Tetragonal CaMgMo2O8 from first principles

This crystal was built from ZnMoO4 (P2/c) by replacing Zn by Ca, then replacing 50% of the Ca by Mg in an ordered pattern.

How was it computed?
HSE06: hybrid DFT (VASP), gave the structure
r2SCAN: meta-GGA DFT (VASP), relaxed for itself
MACE-MPA-0+D3(BJ): machine-learned potential, relaxed for itself

Computing times, on virtual CPUs of a shared Intel Xeon server
Method | k-points | One run
HSE06 (VASP) | 3×3×3 | not given
r2SCAN (VASP) | 6×5×5 | not given
rSCAN (Quantum ESPRESSO) | 6×5×5 | 6.1 min on 8 CPUs
SCAN+rVV10 (VASP) | 6×5×5 | not given
HSE03 (VASP) | 3×3×3 | not given
HSE06+BSE (VASP) | 5×5×5 | not given
MACE-MPA-0+D3(BJ) | n/a | 1 s on 1 CPU
One run is the wall time to compute the 12-atom cell from scratch, at fixed geometry with those k-points, plus any analysis of its bands, orbitals and charges, which differs between methods. Semilocal runs correct the energies, forces and stresses of HSE06 (VASP) and HSE03 (VASP) for a coarse k-mesh, and a single run's time leaves them out. The time of a method with +BSE in its name includes its semilocal bands and screening, but not the run whose gap it borrows.

A machine-learned potential finds that this structure, once disturbed, distorts and gains at least 50 meV per atom. The HSE06 k-mesh is coarse, which can put its gap about 0.05 eV off.

What does the calculation predict?
Property | HSE06 | r2SCAN | MACE-MPA-0+D3(BJ)
Band gap (eV) | 4.16 | 2.96 | n/a
Formation energy (eV/atom) | −2.356 | −2.569 | n/a
Volume per atom (Å³) | 11.85 | 11.75 | 11.94
Harmonic-mean electron mass (m_e) | 1.764 | 2.039 | n/a

In HSE06 the gap is direct; the valence edge is mainly O p; the conduction edge is mainly Mo d. Excitons were added by the Bethe-Salpeter equation (HSE06+BSE, in VASP), on r2SCAN bands moved rigidly to the gap of HSE06. In tests, such excitons' binding energies lay 10 to 90% above those of published calculations. The ions are held still. In a polar crystal their screening weakens the real binding, at times severalfold if it is well under 1 eV. The equation's k-mesh and limited bands can put its refractive index 5% off, or 10% near the absorption edge. HSE06's gap is often 1 to 3 eV too narrow in a wide-gap crystal, and about 1 eV in a thin film, which puts the excitons too low by as much, and an index up to 15% too high. In HSE06+BSE, the lowest direct exciton's binding energy is 1.38 eV and the mean refractive index at 589 nm is 2.15. The binding energy counts from the smallest direct gap, and that exciton is dark or weak.

What is known of its stability?
At 0 K, PBEsol in the program Quantum ESPRESSO finds it unstable against strain.

Where are the atoms?
The crystal is tetragonal (P422). Its primitive cell in extended XYZ format, in Å:
12
Lattice="4.8564 0 -0.0024 0 5.4111 0 0.0026 0 5.4111" pbc="T T T"
O 1.282 0.429 0.361
O 3.577 5.05 4.98
O 3.576 0.429 2.343
O 1.283 5.05 3.134
O 1.283 2.276 2.344
O 3.576 3.067 3.133
O 3.575 2.276 0.359
O 1.284 3.067 4.981
Mg 0.002 1.353 4.058
Ca 0.001 4.058 1.353
Mo 2.43 4.058 4.057
Mo 2.429 1.353 1.352

Ca has 8 O at 2.41 Å; Mg has 8 O at 2.33 Å; Mo has 4 O at 1.77 Å.